Relaxed structures: Pt2CuAl

One point defect at a time was put into strained Pt2CuAl: Al vacancy; Cu vacancy. The perfect cell has 32 atoms. Its lattice was held, and the atoms relaxed.

Pt2CuAl (Pmmm), under +1% of biaxial strain in the (100) plane ({110} on the underlying tetragonal axes), relaxed in PBE (Quantum ESPRESSO):
{"group": "Pmmm", "cell": {"a": 3.567, "b": 3.949, "c": 4.038}, "sites": [["Al", "1a", 0, 0, 0], ["Cu", "1g", 0, 0.5, 0.5], ["Pt", "1d", 0.5, 0, 0.5], ["Pt", "1f", 0.5, 0.5, 0]]}

A neutral Al vacancy in Pt2CuAl (Pmmm), under +1% of biaxial strain in the (100) plane ({110} on the underlying tetragonal axes), 32-atom cell, relaxed in PBE (Quantum ESPRESSO):
{"group": "Fmmm", "cell": {"a": 8.076, "b": 14.268, "c": 15.796}, "sites": [["Al", "4b", 0, 0, 0.5], ["Al", "8c", 0, 0.25, 0.25], ["Al", "8h", 0, 0.2484, 0.5], ["Al", "8i", 0, 0, 0.2452], ["Cu", "16j", 0.25, 0.25, 0.1276], ["Cu", "16n", 0.2412, 0, 0.1199], ["Pt", "16k", 0.25, 0.1212, 0.25], ["Pt", "16m", 0, 0.121, 0.3733], ["Pt", "16m", 0, 0.1287, 0.1241], ["Pt", "16o", 0.2478, 0.129, 0.5]]}

A neutral Cu vacancy in Pt2CuAl (Pmmm), under +1% of biaxial strain in the (100) plane ({110} on the underlying tetragonal axes), 32-atom cell, relaxed in PBE (Quantum ESPRESSO):
{"group": "Fmmm", "cell": {"a": 8.076, "b": 14.268, "c": 15.796}, "sites": [["Al", "16j", 0.25, 0.25, 0.1253], ["Al", "16n", 0.2452, 0, 0.3776], ["Cu", "4a", 0, 0, 0], ["Cu", "8c", 0, 0.25, 0.25], ["Cu", "8h", 0, 0.2496, 0.5], ["Cu", "8i", 0, 0, 0.2505], ["Pt", "16k", 0.25, 0.1244, 0.25], ["Pt", "16m", 0, 0.1233, 0.3767], ["Pt", "16m", 0, 0.1243, 0.1252], ["Pt", "16o", 0.2492, 0.1246, 0.5]]}
